Relaxed structures: In3AlP3As

One point defect at a time was put into In3AlP3As: Al vacancy; P-on-Al antisite; As vacancy. The perfect cell has 32 atoms. Its lattice was held, and the atoms relaxed.

In3AlP3As (Pmm2), relaxed in r2SCAN (our DFT code):
{"group": "Pmm2", "cell": {"a": 4.128, "b": 8.278, "c": 5.832}, "sites": [["Al", "1d", 0.5, 0.5, 0.5011], ["As", "1a", 0, 0, 0.7607], ["In", "1c", 0.5, 0, 0.4889], ["In", "2g", 0, 0.2652, 0.0036], ["P", "1b", 0, 0.5, 0.719], ["P", "2h", 0.5, 0.2668, 0.2616]]}

In3AlP3As (Pmm2), relaxed in PBEsol (our DFT code):
{"group": "Pmm2", "cell": {"a": 4.116, "b": 8.246, "c": 5.804}, "sites": [["Al", "1d", 0.5, 0.5, 0.5016], ["As", "1a", 0, 0, 0.7606], ["In", "1c", 0.5, 0, 0.4883], ["In", "2g", 0, 0.2654, 0.0039], ["P", "1b", 0, 0.5, 0.7194], ["P", "2h", 0.5, 0.2664, 0.2612]]}

In3AlP3As (Pmm2), relaxed in r2SCAN+D4 (our DFT code):
{"group": "Pmm2", "cell": {"a": 4.114, "b": 8.252, "c": 5.812}, "sites": [["Al", "1d", 0.5, 0.5, 0.5013], ["As", "1a", 0, 0, 0.7608], ["In", "1c", 0.5, 0, 0.4885], ["In", "2g", 0, 0.2652, 0.0036], ["P", "1b", 0, 0.5, 0.7189], ["P", "2h", 0.5, 0.2668, 0.2616]]}

In3AlP3As (Pmm2), relaxed in LDA (CP2K):
{"group": "Pmm2", "cell": {"a": 4.088, "b": 8.191, "c": 5.766}, "sites": [["Al", "1d", 0.5, 0.5, 0.5019], ["As", "1a", 0, 0, 0.7605], ["In", "1c", 0.5, 0, 0.4881], ["In", "2g", 0, 0.2654, 0.0038], ["P", "1b", 0, 0.5, 0.719], ["P", "2h", 0.5, 0.2668, 0.2615]]}

A neutral Al vacancy in In3AlP3As (Pmm2), 32-atom cell, spin-polarized, relaxed in r2SCAN (our DFT code):
{"group": "Fmm2", "cell": {"a": 16.511, "b": 16.557, "c": 11.663}, "sites": [["Al", "4a", 0, 0, 0.3739], ["Al", "8d", 0.2481, 0, 0.3704], ["As", "16e", 0.1243, 0.2495, 0.243], ["In", "8b", 0.25, 0.25, 0.3803], ["In", "8c", 0, 0.2474, 0.382], ["In", "16e", 0.125, 0.1142, 0.6282], ["In", "16e", 0.126, 0.1165, 0.1194], ["P", "8c", 0, 0.1148, 0.4972], ["P", "8c", 0, 0.1205, 0.9942], ["P", "8d", 0.1231, 0, 0.2627], ["P", "8d", 0.1267, 0, 0.7719], ["P", "16e", 0.2482, 0.1165, 0.4929]]}

A neutral Al vacancy in In3AlP3As (Pmm2), 32-atom cell, spin-polarized, relaxed in PBEsol (our DFT code) (doubtful):
{"group": "Fmm2", "cell": {"a": 16.463, "b": 16.492, "c": 11.608}, "sites": [["Al", "4a", 0, 0, 0.374], ["Al", "8d", 0.2485, 0, 0.3701], ["As", "16e", 0.1233, 0.2489, 0.2434], ["In", "8b", 0.25, 0.25, 0.3807], ["In", "8c", 0, 0.2495, 0.8868], ["In", "16e", 0.1218, 0.1163, 0.1159], ["In", "16e", 0.1252, 0.1134, 0.6304], ["P", "8c", 0, 0.11, 0.9811], ["P", "8c", 0, 0.1153, 0.4988], ["P", "8d", 0.1224, 0, 0.7783], ["P", "8d", 0.123, 0, 0.2614], ["P", "16e", 0.2486, 0.1164, 0.4946]]}

A neutral Al vacancy in In3AlP3As (Pmm2), 32-atom cell, spin-polarized, relaxed in r2SCAN+D4 (our DFT code):
{"group": "Fmm2", "cell": {"a": 16.457, "b": 16.504, "c": 11.624}, "sites": [["Al", "4a", 0, 0, 0.3739], ["Al", "8d", 0.2483, 0, 0.3703], ["As", "16e", 0.1243, 0.2493, 0.2428], ["In", "8b", 0.25, 0.25, 0.3804], ["In", "8c", 0, 0.2479, 0.3824], ["In", "16e", 0.1249, 0.1139, 0.6288], ["In", "16e", 0.1255, 0.1163, 0.1188], ["P", "8c", 0, 0.115, 0.4973], ["P", "8c", 0, 0.1186, 0.992], ["P", "8d", 0.1232, 0, 0.2628], ["P", "8d", 0.1255, 0, 0.7735], ["P", "16e", 0.2481, 0.1164, 0.4932]]}

A neutral P-on-Al antisite in In3AlP3As (Pmm2), 32-atom cell, relaxed in r2SCAN (our DFT code):
{"group": "Fmm2", "cell": {"a": 16.511, "b": 16.557, "c": 11.663}, "sites": [["Al", "4a", 0, 0, 0.3786], ["Al", "8d", 0.2419, 0, 0.3748], ["As", "16e", 0.1244, 0.2479, 0.2433], ["In", "8b", 0.25, 0.25, 0.3793], ["In", "8c", 0, 0.2498, 0.3801], ["In", "16e", 0.1257, 0.1148, 0.1206], ["In", "16e", 0.1265, 0.1169, 0.6279], ["P", "4a", 0, 0, 0.8651], ["P", "8c", 0, 0.1095, 0.9885], ["P", "8c", 0, 0.117, 0.4998], ["P", "8d", 0.1201, 0, 0.2656], ["P", "8d", 0.1383, 0, 0.7687], ["P", "16e", 0.2487, 0.117, 0.4938]]}

A neutral P-on-Al antisite in In3AlP3As (Pmm2), 32-atom cell, relaxed in PBEsol (our DFT code):
{"group": "Fmm2", "cell": {"a": 16.463, "b": 16.492, "c": 11.608}, "sites": [["Al", "4a", 0, 0, 0.3789], ["Al", "8d", 0.2411, 0, 0.375], ["As", "16e", 0.1243, 0.2476, 0.2431], ["In", "8b", 0.25, 0.25, 0.3793], ["In", "8c", 0, 0.2496, 0.3804], ["In", "16e", 0.1253, 0.1145, 0.1193], ["In", "16e", 0.1263, 0.1166, 0.6288], ["P", "4a", 0, 0, 0.8624], ["P", "8c", 0, 0.1093, 0.9869], ["P", "8c", 0, 0.1172, 0.5007], ["P", "8d", 0.1197, 0, 0.2648], ["P", "8d", 0.1373, 0, 0.7711], ["P", "16e", 0.2482, 0.1172, 0.4943]]}

A neutral P-on-Al antisite in In3AlP3As (Pmm2), 32-atom cell, relaxed in r2SCAN+D4 (our DFT code):
{"group": "Fmm2", "cell": {"a": 16.457, "b": 16.504, "c": 11.624}, "sites": [["Al", "4a", 0, 0, 0.3789], ["Al", "8d", 0.2411, 0, 0.3751], ["As", "16e", 0.1242, 0.2477, 0.2431], ["In", "8b", 0.25, 0.25, 0.3792], ["In", "8c", 0, 0.2496, 0.3804], ["In", "16e", 0.1255, 0.1146, 0.1199], ["In", "16e", 0.1265, 0.1168, 0.6286], ["P", "4a", 0, 0, 0.8632], ["P", "8c", 0, 0.1092, 0.9873], ["P", "8c", 0, 0.1169, 0.5004], ["P", "8d", 0.1197, 0, 0.2654], ["P", "8d", 0.1387, 0, 0.7698], ["P", "16e", 0.2484, 0.1171, 0.494]]}

A neutral As vacancy in In3AlP3As (Pmm2), 32-atom cell, spin-polarized, relaxed in r2SCAN (our DFT code):
{"group": "Fmm2", "cell": {"a": 16.511, "b": 16.557, "c": 11.663}, "sites": [["Al", "16e", 0.1249, 0.2473, 0.2507], ["As", "4a", 0, 0, 0.6197], ["As", "8d", 0.2315, 0, 0.126], ["In", "8c", 0, 0.1197, 0.9931], ["In", "8c", 0, 0.1382, 0.5022], ["In", "8d", 0.0934, 0, 0.2555], ["In", "8d", 0.1327, 0, 0.7486], ["In", "16e", 0.2488, 0.1299, 0.9992], ["P", "8b", 0.25, 0.25, 0.1398], ["P", "8c", 0, 0.2394, 0.14], ["P", "16e", 0.1243, 0.1322, 0.3722], ["P", "16e", 0.1258, 0.1322, 0.8654]]}

A neutral As vacancy in In3AlP3As (Pmm2), 32-atom cell, spin-polarized, relaxed in PBEsol (our DFT code):
{"group": "Fmm2", "cell": {"a": 16.463, "b": 16.492, "c": 11.608}, "sites": [["Al", "16e", 0.1245, 0.2475, 0.2503], ["As", "4a", 0, 0, 0.6192], ["As", "8d", 0.2315, 0, 0.1261], ["In", "8c", 0, 0.1157, 0.9958], ["In", "8c", 0, 0.139, 0.502], ["In", "8d", 0.0935, 0, 0.2548], ["In", "8d", 0.1326, 0, 0.7489], ["In", "16e", 0.2486, 0.1299, 0.9987], ["P", "8b", 0.25, 0.25, 0.1395], ["P", "8c", 0, 0.2383, 0.1391], ["P", "16e", 0.1241, 0.1318, 0.372], ["P", "16e", 0.1252, 0.1318, 0.8662]]}

A neutral As vacancy in In3AlP3As (Pmm2), 32-atom cell, spin-polarized, relaxed in r2SCAN+D4 (our DFT code):
{"group": "Fmm2", "cell": {"a": 16.457, "b": 16.504, "c": 11.624}, "sites": [["Al", "16e", 0.1247, 0.2473, 0.2506], ["As", "4a", 0, 0, 0.6195], ["As", "8d", 0.2314, 0, 0.1258], ["In", "8c", 0, 0.1172, 0.9944], ["In", "8c", 0, 0.1387, 0.5024], ["In", "8d", 0.0935, 0, 0.2552], ["In", "8d", 0.1328, 0, 0.7486], ["In", "16e", 0.2486, 0.13, 0.999], ["P", "8b", 0.25, 0.25, 0.1399], ["P", "8c", 0, 0.2385, 0.1396], ["P", "16e", 0.1242, 0.132, 0.3722], ["P", "16e", 0.1254, 0.1321, 0.8656]]}

A neutral As vacancy in In3AlP3As (Pmm2), 32-atom cell, spin-polarized, relaxed in LDA (CP2K) (doubtful):
{"group": "Fmm2", "cell": {"a": 16.353, "b": 16.383, "c": 11.531}, "sites": [["Al", "16e", 0.1242, 0.2475, 0.25], ["As", "4a", 0, 0, 0.6193], ["As", "8d", 0.2315, 0, 0.1259], ["In", "8c", 0, 0.1123, 0.997], ["In", "8c", 0, 0.1394, 0.5024], ["In", "8d", 0.0936, 0, 0.2549], ["In", "8d", 0.1328, 0, 0.749], ["In", "16e", 0.2483, 0.1299, 0.9984], ["P", "8b", 0.25, 0.25, 0.1396], ["P", "8c", 0, 0.2372, 0.1386], ["P", "16e", 0.124, 0.132, 0.3719], ["P", "16e", 0.1247, 0.1319, 0.8662]]}
